Relaxed structures: ZrTa2C3

Biaxial strain was applied to ZrTa2C3 in the (001) plane. Positive strain is tensile. Indices refer to the conventional cell of the ordered crystal (C2/m). On the cubic axes of the simpler crystal in which Zr and Ta aren't told apart, (001) is of the type {111}. The atoms and the rest of the lattice relaxed, so that the only stress is the imposed one.

ZrTa2C3 (C2/m), relaxed in PBEsol (GPAW):
{"group": "C2/m", "cell": {"a": 16.557, "b": 3.19, "c": 5.523, "beta": 109.44}, "sites": [["C", "2a", 0, 0, 0], ["C", "2d", 0, 0.5, 0.5], ["C", "4i", 0.168, 0, 0.4945], ["C", "4i", 0.1702, 0.5, 0.0111], ["Ta", "4i", 0.0838, 0.5, 0.2525], ["Ta", "4i", 0.2491, 0.5, 0.7471], ["Zr", "4i", 0.0851, 0, 0.7536]]}

ZrTa2C3 (C2/m), +0.75% biaxial strain in the (001) plane, relaxed in PBEsol (GPAW):
{"group": "C2/m", "cell": {"a": 16.608, "b": 3.214, "c": 5.502, "beta": 108.95}, "sites": [["C", "2a", 0, 0, 0], ["C", "2d", 0, 0.5, 0.5], ["C", "4i", 0.168, 0, 0.8415], ["C", "4i", 0.1703, 0.5, 0.3294], ["Ta", "4i", 0.0837, 0.5, 0.9149], ["Ta", "4i", 0.249, 0.5, 0.7508], ["Zr", "4i", 0.0852, 0, 0.4166]]}

ZrTa2C3 (C2/m), +1.5% biaxial strain in the (001) plane, relaxed in PBEsol (GPAW):
{"group": "C2/m", "cell": {"a": 16.653, "b": 3.238, "c": 5.481, "beta": 108.37}, "sites": [["C", "2a", 0, 0, 0], ["C", "2d", 0, 0.5, 0.5], ["C", "4i", 0.168, 0, 0.8416], ["C", "4i", 0.1703, 0.5, 0.3296], ["Ta", "4i", 0.0836, 0.5, 0.9147], ["Ta", "4i", 0.2489, 0.5, 0.7505], ["Zr", "4i", 0.0852, 0, 0.4165]]}

ZrTa2C3 (C2/m), +2.25% biaxial strain in the (001) plane, relaxed in PBEsol (GPAW):
{"group": "C2/m", "cell": {"a": 16.698, "b": 3.262, "c": 5.461, "beta": 107.8}, "sites": [["C", "2a", 0, 0, 0], ["C", "2d", 0, 0.5, 0.5], ["C", "4i", 0.168, 0, 0.8417], ["C", "4i", 0.1704, 0.5, 0.3298], ["Ta", "4i", 0.0835, 0.5, 0.9145], ["Ta", "4i", 0.2487, 0.5, 0.7503], ["Zr", "4i", 0.0852, 0, 0.4165]]}

ZrTa2C3 (C2/m), +2.25% biaxial strain in the (001) plane, other dimensions held, relaxed in PBEsol (GPAW):
{"group": "C2/m", "cell": {"a": 16.792, "b": 3.262, "c": 5.537, "beta": 108.5}, "sites": [["C", "2a", 0, 0, 0], ["C", "2d", 0, 0.5, 0.5], ["C", "4i", 0.1681, 0, 0.8419], ["C", "4i", 0.1704, 0.5, 0.3294], ["Ta", "4i", 0.0837, 0.5, 0.9145], ["Ta", "4i", 0.249, 0.5, 0.7509], ["Zr", "4i", 0.0852, 0, 0.4164]]}
